Relaxed structures: Sc8As4S3

In Sc8As4S3, one Sc atom in 16 (next to 2 As and 3 S) was replaced by Ti, Zr or W. All runs used one cell of 30 atoms, in which the atoms and the lattice relaxed.

Sc8As4S3 (C2/m), relaxed in r2SCAN+rVV10:
{"group": "C2/m", "cell": {"a": 10.608, "b": 10.618, "c": 7.485, "beta": 134.75}, "sites": [["As", "2a", 0, 0, 0], ["As", "2d", 0, 0.5, 0.5], ["As", "4e", 0.25, 0.25, 0], ["S", "2c", 0, 0, 0.5], ["S", "4f", 0.25, 0.25, 0.5], ["Sc", "4g", 0, 0.2497, 0], ["Sc", "4h", 0, 0.2498, 0.5], ["Sc", "4i", 0.2466, 0, 0.4967], ["Sc", "4i", 0.2483, 0, 0.9961]]}

Sc8As4S3 (C2/m), relaxed in HSE06:
{"group": "C2/m", "cell": {"a": 10.609, "b": 10.619, "c": 7.486, "beta": 134.72}, "sites": [["As", "2a", 0, 0, 0], ["As", "2d", 0, 0.5, 0.5], ["As", "4e", 0.25, 0.25, 0], ["S", "2c", 0, 0, 0.5], ["S", "4f", 0.25, 0.25, 0.5], ["Sc", "4g", 0, 0.2498, 0], ["Sc", "4h", 0, 0.25, 0.5], ["Sc", "4i", 0.2459, 0, 0.4953], ["Sc", "4i", 0.2485, 0, 0.996]]}

Ti substituting for Sc (next to 2 As and 3 S) in Sc8As4S3 (C2/m), 1 in 16, relaxed in r2SCAN:
30
Lattice="0.033 -5.3069 5.328 0.033 5.3069 5.328 -10.5915 0 -0.0011" pbc="T T T"
As -10.587 0 0.013
Sc -2.637 0 0.036
Ti -0.004 0 2.534
Sc -7.954 -2.64 2.663
Sc -2.602 -2.63 2.663
S 0.015 -2.605 2.673
As -7.985 0 2.675
Sc -5.276 0 2.677
S -2.591 0 2.667
Sc -7.954 2.64 2.663
Sc -2.602 2.63 2.663
S 0.015 2.605 2.673
As -7.912 -2.653 5.328
Sc -5.264 -2.654 5.328
As -2.615 -2.653 5.327
Sc 0.034 -2.648 5.34
As -5.26 0 5.319
Sc -2.589 0 5.299
Sc 0.034 2.648 5.34
As -7.912 2.653 5.328
Sc -5.264 2.654 5.328
As -2.615 2.653 5.327
Sc -7.928 0 5.353
S -5.247 -2.652 7.991
Sc -10.523 0 8.048
S -7.89 0 7.997
Sc -5.26 0 7.956
As -2.596 0 7.993
S -5.247 2.652 7.991
Sc -7.875 0 10.648

Ti substituting for Sc (next to 2 As and 3 S) in Sc8As4S3 (C2/m), 1 in 16, relaxed in PBEsol:
30
Lattice="0.0323 -5.2446 5.2647 0.0323 5.2446 5.2647 -10.4668 0 -0.0003" pbc="T T T"
As -10.462 0 0.012
Sc -2.617 0 0.042
Ti -0.019 0 2.51
Sc -2.576 -2.589 2.631
S 0.016 -2.568 2.643
As -7.896 0 2.645
Sc -5.204 0 2.638
S -2.559 0 2.635
Sc -2.576 2.589 2.631
S 0.016 2.568 2.643
Sc -2.551 0 5.229
As -7.82 -2.622 5.267
Sc -5.202 -2.631 5.264
As -2.585 -2.623 5.263
Sc 0.033 -2.608 5.277
Sc -7.841 0 5.299
As -5.198 0 5.256
As -7.82 2.622 5.267
Sc -5.202 2.631 5.264
As -2.585 2.623 5.263
Sc 0.033 2.608 5.277
Sc -7.82 -2.619 7.898
S -5.186 -2.622 7.895
Sc -10.393 0 7.946
S -7.799 0 7.904
Sc -5.206 0 7.87
As -2.566 0 7.897
Sc -7.82 2.619 7.898
S -5.186 2.622 7.895
Sc -7.773 0 10.513

Ti substituting for Sc (next to 2 As and 3 S) in Sc8As4S3 (C2/m), 1 in 16, relaxed in r2SCAN+rVV10:
30
Lattice="0.0333 -5.2891 5.3107 0.0333 5.2891 5.3107 -10.5571 0 -0.0019" pbc="T T T"
As -10.552 0 0.013
Sc -2.634 0 0.036
Ti -0.007 0 2.532
Sc -7.926 -2.634 2.654
Sc -2.595 -2.619 2.654
S 0.015 -2.596 2.664
As -7.959 0 2.666
Sc -5.257 0 2.665
S -2.583 0 2.657
Sc -7.926 2.634 2.654
Sc -2.595 2.619 2.654
S 0.015 2.596 2.664
Sc -5.247 -2.65 5.311
As -7.886 -2.644 5.311
As -2.606 -2.645 5.309
Sc 0.034 -2.632 5.321
Sc -7.907 0 5.336
As -5.243 0 5.301
Sc -2.575 0 5.28
As -7.886 2.644 5.311
As -2.606 2.645 5.309
Sc 0.034 2.632 5.321
Sc -5.247 2.65 5.311
Sc -5.243 0 7.934
S -5.229 -2.643 7.964
Sc -10.487 0 8.018
S -7.864 0 7.971
As -2.587 0 7.966
S -5.229 2.643 7.964
Sc -7.844 0 10.611

Ti substituting for Sc (next to 2 As and 3 S) in Sc8As4S3 (C2/m), 1 in 16, relaxed in HSE06:
30
Lattice="0.0335 -5.2873 5.3141 0.0335 5.2873 5.3141 -10.5562 0 -0.0023" pbc="T T T"
As -10.55 0 0.012
Sc -2.629 0 0.039
Ti -0.016 0 2.515
Sc -7.936 -2.624 2.655
Sc -2.581 -2.61 2.654
S 0.017 -2.596 2.666
As -7.962 0 2.669
Sc -5.258 0 2.672
S -2.587 0 2.66
Sc -7.936 2.624 2.655
Sc -2.581 2.61 2.654
S 0.017 2.596 2.666
Sc -5.246 -2.652 5.314
As -7.885 -2.642 5.313
As -2.607 -2.643 5.312
Sc 0.034 -2.631 5.329
Sc -7.909 0 5.339
As -5.241 0 5.303
Sc -2.567 0 5.282
As -7.885 2.642 5.313
As -2.607 2.643 5.312
Sc 0.034 2.631 5.329
Sc -5.246 2.652 5.314
Sc -5.24 0 7.929
S -5.229 -2.641 7.969
Sc -10.487 0 8.035
S -7.859 0 7.977
As -2.588 0 7.972
S -5.229 2.641 7.969
Sc -7.842 0 10.621

Zr substituting for Sc (next to 2 As and 3 S) in Sc8As4S3 (C2/m), 1 in 16, relaxed in r2SCAN:
30
Lattice="0.0329 -5.3235 5.3307 0.0329 5.3235 5.3307 -10.6366 0 -0.0005" pbc="T T T"
Sc -2.646 0 0.027
Zr -0.009 0 2.646
Sc -7.981 -2.649 2.666
Sc -2.621 -2.641 2.666
As -7.946 0 2.663
Sc -5.281 0 2.69
S -2.667 0 2.659
Sc -7.981 2.649 2.666
Sc -2.621 2.641 2.666
As -7.945 -2.663 5.332
Sc -5.288 -2.658 5.33
As -2.631 -2.664 5.332
Sc 0.031 -2.664 5.329
Sc -7.951 0 5.346
As -5.283 0 5.332
Sc -2.611 0 5.298
As -7.945 2.663 5.332
Sc -5.288 2.658 5.33
As -2.631 2.664 5.332
Sc 0.031 2.664 5.329
S -5.27 -2.656 7.996
S -10.586 -2.647 7.991
Sc -10.573 0 8.041
S -7.922 0 7.994
Sc -5.28 0 7.972
As -2.612 0 7.992
S -10.586 2.647 7.991
S -5.27 2.656 7.996
Sc -7.917 0 10.643
As -10.568 0 10.657

Zr substituting for Sc (next to 2 As and 3 S) in Sc8As4S3 (C2/m), 1 in 16, relaxed in PBEsol:
30
Lattice="0.0318 -5.2612 5.268 0.0318 5.2612 5.268 -10.5125 0 0.001" pbc="T T T"
Sc -2.625 0 0.035
Sc -2.594 -2.598 2.635
As -7.852 0 2.634
S -2.634 0 2.631
Zr -0.018 0 2.611
Sc -2.594 2.598 2.635
Sc -5.208 0 2.652
Sc -2.577 0 5.233
As -7.854 -2.631 5.27
Sc -5.227 -2.635 5.269
As -2.6 -2.632 5.269
Sc 0.029 -2.626 5.269
Sc -7.866 0 5.295
As -5.223 0 5.27
As -7.854 2.631 5.27
Sc -5.227 2.635 5.269
As -2.6 2.632 5.269
Sc 0.029 2.626 5.269
Sc -7.853 -2.628 7.904
S -5.21 -2.626 7.903
S 0.049 -2.619 7.9
Sc -10.443 0 7.932
S -7.831 0 7.902
Sc -5.227 0 7.886
As -2.583 0 7.9
Sc -7.853 2.628 7.904
S -5.21 2.626 7.903
S 0.049 2.619 7.9
As -10.447 0 10.524
Sc -7.817 0 10.51

Zr substituting for Sc (next to 2 As and 3 S) in Sc8As4S3 (C2/m), 1 in 16, relaxed in r2SCAN+rVV10:
30
Lattice="0.0331 -5.3061 5.3131 0.0331 5.3061 5.3131 -10.6028 0 -0.0011" pbc="T T T"
Sc -2.643 0 0.028
Zr -0.01 0 2.643
Sc -7.954 -2.643 2.657
Sc -2.614 -2.63 2.657
As -7.92 0 2.654
Sc -5.262 0 2.677
S -2.66 0 2.65
Sc -7.954 2.643 2.657
Sc -2.614 2.63 2.657
As -7.92 -2.654 5.314
Sc -5.271 -2.654 5.313
As -2.622 -2.655 5.314
Sc 0.031 -2.65 5.311
Sc -7.93 0 5.329
As -5.266 0 5.314
Sc -2.598 0 5.28
Sc 0.031 2.65 5.311
As -7.92 2.654 5.314
Sc -5.271 2.654 5.313
As -2.622 2.655 5.314
S -10.552 -2.638 7.963
S -5.253 -2.648 7.969
Sc -10.537 0 8.008
S -7.896 0 7.967
Sc -5.264 0 7.951
As -2.603 0 7.965
S -10.552 2.638 7.963
S -5.253 2.648 7.969
As -10.534 0 10.621
Sc -7.887 0 10.605

Zr substituting for Sc (next to 2 As and 3 S) in Sc8As4S3 (C2/m), 1 in 16, relaxed in HSE06:
30
Lattice="0.033 -5.3047 5.3168 0.033 5.3047 5.3168 -10.603 0 -0.001" pbc="T T T"
Sc -2.638 0 0.032
Zr -0.02 0 2.631
Sc -7.965 -2.633 2.659
Sc -2.599 -2.62 2.66
As -7.92 0 2.656
Sc -5.261 0 2.686
S -2.665 0 2.653
Sc -7.965 2.633 2.659
Sc -2.599 2.62 2.66
As -7.92 -2.653 5.318
Sc -5.271 -2.656 5.316
As -2.623 -2.654 5.318
Sc 0.03 -2.651 5.317
Sc -7.933 0 5.331
As -5.266 0 5.319
Sc -2.593 0 5.282
As -7.92 2.653 5.318
Sc -5.271 2.656 5.316
As -2.623 2.654 5.318
Sc 0.03 2.651 5.317
Sc -5.262 0 7.95
S -10.551 -2.636 7.969
S -5.254 -2.645 7.975
Sc -10.54 0 8.023
S -7.894 0 7.972
As -2.605 0 7.971
S -10.551 2.636 7.969
S -5.254 2.645 7.975
As -10.533 0 10.624
Sc -7.888 0 10.615

W substituting for Sc (next to 2 As and 3 S) in Sc8As4S3 (C2/m), 1 in 16, relaxed in r2SCAN:
30
Lattice="0.0332 -5.2958 5.3141 0.0332 5.2958 5.3141 -10.5683 0 -0.0016" pbc="T T T"
As -10.553 0 0.006
Sc -7.912 0 0.009
Sc -2.603 0 0.053
W -0.112 0 2.52
Sc -2.562 -2.597 2.648
S -2.631 0 2.649
Sc -2.562 2.597 2.648
S -10.542 -2.557 2.673
As -8.041 0 2.688
Sc -5.293 0 2.662
S -10.542 2.557 2.673
Sc -10.529 -2.64 5.328
As -7.901 -2.649 5.32
Sc -5.255 -2.642 5.311
As -2.602 -2.648 5.308
Sc -7.916 0 5.34
As -5.245 0 5.299
Sc -2.56 0 5.251
Sc -10.529 2.64 5.328
As -7.901 2.649 5.32
Sc -5.255 2.642 5.311
As -2.602 2.648 5.308
Sc -5.247 0 7.932
S -5.225 -2.651 7.965
Sc -7.873 -2.638 7.974
Sc -10.501 0 8.044
S -7.874 0 7.981
As -2.582 0 7.962
Sc -7.873 2.638 7.974
S -5.225 2.651 7.965

W substituting for Sc (next to 2 As and 3 S) in Sc8As4S3 (C2/m), 1 in 16, relaxed in PBEsol:
30
Lattice="0.0323 -5.2333 5.2526 0.0323 5.2333 5.2526 -10.4502 0 -0.0005" pbc="T T T"
Sc -7.811 0 0.003
Sc -2.586 0 0.055
W -0.144 0 2.481
Sc -2.534 -2.555 2.615
Sc -5.231 0 2.624
S -2.617 0 2.617
Sc -2.534 2.555 2.615
S -10.415 -2.511 2.652
As -7.972 0 2.662
S -10.415 2.511 2.652
As -2.573 -2.616 5.244
As -5.187 0 5.238
Sc -2.529 0 5.187
As -2.573 2.616 5.244
Sc -10.413 -2.605 5.276
As -7.813 -2.619 5.263
Sc -5.196 -2.621 5.25
Sc -7.832 0 5.292
Sc -10.413 2.605 5.276
As -7.813 2.619 5.263
Sc -5.196 2.621 5.25
Sc -5.2 0 7.848
Sc -7.766 -2.582 7.886
S -5.16 -2.62 7.873
Sc -10.378 0 7.933
S -7.788 0 7.891
As -2.556 0 7.868
Sc -7.766 2.582 7.886
S -5.16 2.62 7.873
As -10.371 0 10.497

W substituting for Sc (next to 2 As and 3 S) in Sc8As4S3 (C2/m), 1 in 16, relaxed in r2SCAN+rVV10:
30
Lattice="0.0334 -5.2776 5.2963 0.0334 5.2776 5.2963 -10.5336 0 -0.0021" pbc="T T T"
As -10.518 0 0.009
Sc -7.881 0 0.007
Sc -2.599 0 0.051
W -0.111 0 2.524
Sc -2.555 -2.588 2.639
S -2.624 0 2.639
Sc -2.555 2.588 2.639
S -10.506 -2.551 2.661
As -8.013 0 2.678
Sc -5.275 0 2.65
S -10.506 2.551 2.661
Sc -2.545 0 5.231
Sc -10.495 -2.623 5.306
As -7.875 -2.641 5.303
Sc -5.237 -2.638 5.293
As -2.593 -2.64 5.29
Sc -7.897 0 5.323
As -5.228 0 5.282
Sc -10.495 2.623 5.306
As -7.875 2.641 5.303
Sc -5.237 2.638 5.293
As -2.593 2.64 5.29
Sc -7.847 -2.626 7.948
S -5.207 -2.642 7.938
Sc -5.231 0 7.911
As -2.574 0 7.934
Sc -7.847 2.626 7.948
S -5.207 2.642 7.938
Sc -10.464 0 8.014
S -7.847 0 7.954

W substituting for Sc (next to 2 As and 3 S) in Sc8As4S3 (C2/m), 1 in 16, relaxed in HSE06:
30
Lattice="0.03 -5.2773 5.2979 0.03 5.2773 5.2979 -10.546 0 0.0046" pbc="T T T"
Sc -7.872 0 0.016
Sc -2.573 0 0.062
W -0.212 0 2.49
Sc -2.524 -2.558 2.638
S -2.687 0 2.638
Sc -2.524 2.558 2.638
S -10.505 -2.533 2.674
As -8.073 0 2.691
Sc -5.302 0 2.658
S -10.505 2.533 2.674
Sc -2.559 0 5.231
Sc -10.506 -2.636 5.326
As -7.887 -2.641 5.314
Sc -5.251 -2.635 5.297
As -2.6 -2.638 5.29
Sc -7.905 0 5.331
As -5.24 0 5.288
Sc -10.506 2.636 5.326
As -7.887 2.641 5.314
Sc -5.251 2.635 5.297
As -2.6 2.638 5.29
S -5.206 -2.643 7.942
Sc -5.246 0 7.915
As -2.584 0 7.939
S -5.206 2.643 7.942
Sc -7.833 -2.619 7.96
Sc -10.49 0 8.021
S -7.866 0 7.962
Sc -7.833 2.619 7.96
As -10.455 0 10.595
